Relaxed structures: Sn2CO6

In Sn2CO6, every O atom was replaced by Se or Te. Each began in the structure of Sn2CO6, and the atoms and the lattice relaxed within its symmetry.

Sn2CSe6 (C222), unstable to distortion according to a learned potential, relaxed in PBEsol (VASP):
{"group": "C222", "cell": {"a": 6.374, "b": 12.899, "c": 7.219}, "sites": [["C", "2b", 0, 0.5, 0], ["Se", "4h", 0, 0.1364, 0.5], ["Se", "8l", 0.2281, 0.432, 0.1443], ["Sn", "4k", 0.25, 0.25, 0.3089]]}

Sn2CTe6 (C222), unstable to distortion according to a learned potential, relaxed in PBEsol (VASP):
{"group": "C222", "cell": {"a": 6.879, "b": 14.14, "c": 7.756}, "sites": [["C", "2b", 0, 0.5, 0], ["Sn", "4k", 0.25, 0.25, 0.3106], ["Te", "4h", 0, 0.1327, 0.5], ["Te", "8l", 0.2342, 0.4315, 0.1483]]}
